Relaxed structures: Cs3Rb2Br2I3

One point defect at a time was put into Cs3Rb2Br2I3: Br-on-I antisite (next to 2 Cs and 4 Rb); I vacancy (next to 4 Cs and 2 Rb). The perfect cell has 30 atoms. Its lattice was held, and the atoms relaxed.

A neutral Br-on-I antisite (next to 2 Cs and 4 Rb) in Cs3Rb2Br2I3 (I4/mmm), 30-atom cell, relaxed in PBEsol (GPAW):
30
Lattice="5.1907 5.1907 0 10.3813 -5.1907 0 -2.5953 -2.5953 -18.3519" pbc="T T T"
Cs 7.781 -7.781 -18.344
Cs 7.791 -2.601 -18.344
I 2.595 -2.595 -14.674
Rb 5.185 -5.185 -14.562
I 7.787 -2.597 -14.594
I 12.975 -2.594 -14.594
Rb 0.006 -0.006 -14.562
Rb 5.191 0 -14.564
Br -0.001 0.001 -11.05
Br 10.382 -0.001 -11.05
Br 5.191 0 -11.007
Cs 2.595 -2.595 -10.907
Cs 7.779 -2.589 -10.875
Cs 2.602 2.589 -10.875
Cs 10.375 -5.185 -7.457
Cs 10.387 -0.006 -7.457
Br 2.595 -2.595 -7.279
Br 7.78 -2.589 -7.277
Cs 5.191 0 -7.339
Br 2.601 2.589 -7.277
Rb 7.705 -2.514 -3.784
Br 5.191 0 -3.778
Rb 2.677 2.514 -3.784
Rb 7.786 2.595 -3.794
I 10.371 -5.18 -3.742
I 10.392 -0.01 -3.742
Cs 5.191 0 -0.171
I 7.78 -2.589 -0.005
I 2.601 2.589 -0.005
I 7.786 2.595 -0.031
